Relaxed structures: WSiC2

One point defect at a time was put into strained WSiC2: C vacancy (next to 4 Si); W vacancy (site 1 of 2). The perfect cell has 32 atoms. Its lattice was held, and the atoms relaxed.

A neutral C vacancy (next to 4 Si) in WSiC2 (P3m1), under -0.5% of biaxial strain in the (0001) plane (on the ordered crystal's own axes), 32-atom cell, relaxed in PBEsol (GPAW):
{"group": "P3m1", "cell": {"a": 6.153, "c": 11.113}, "sites": [["C", "1a", 0, 0, 0.0243], ["C", "1b", "1/3", "2/3", 0.7272], ["C", "1c", "2/3", "1/3", 0.2806], ["C", "3d", 0.0054, 0.5027, 0.0019], ["C", "3d", 0.1748, 0.3497, 0.2735], ["C", "3d", 0.3435, 0.1718, 0.7298], ["C", "3d", 0.501, 0.0019, 0.5032], ["Si", "1a", 0, 0, 0.7321], ["Si", "1c", "2/3", "1/3", 0.4471], ["Si", "3d", 0.0022, 0.5011, 0.6742], ["Si", "3d", 0.1711, 0.3423, 0.4408], ["W", "1a", 0, 0, 0.1991], ["W", "1b", "1/3", "2/3", 0.9162], ["W", "3d", 0.3211, 0.1606, 0.9216], ["W", "3d", 0.5065, 0.013, 0.181]]}

A neutral W vacancy (site 1 of 2) in WSiC2 (P3m1), under -0.5% of biaxial strain in the (0001) plane (on the ordered crystal's own axes), 32-atom cell, relaxed in PBEsol (GPAW):
{"group": "P3m1", "cell": {"a": 6.153, "c": 11.113}, "sites": [["C", "1a", 0, 0, 0.2715], ["C", "1b", "1/3", "2/3", 0.0032], ["C", "1b", "1/3", "2/3", 0.5059], ["C", "1c", "2/3", "1/3", 0.7227], ["C", "3d", 0.001, 0.5005, 0.2755], ["C", "3d", 0.1663, 0.3326, 0.7367], ["C", "3d", 0.3308, 0.1654, 0.5033], ["C", "3d", 0.3422, 0.1711, 0.0045], ["Si", "1a", 0, 0, 0.445], ["Si", "1b", "1/3", "2/3", 0.6808], ["Si", "3d", 0.3355, 0.1678, 0.6799], ["Si", "3d", 0.5002, 0.0005, 0.4495], ["W", "1b", "1/3", "2/3", 0.1869], ["W", "3d", 0.1606, 0.3213, 0.9258], ["W", "3d", 0.336, 0.168, 0.1821]]}
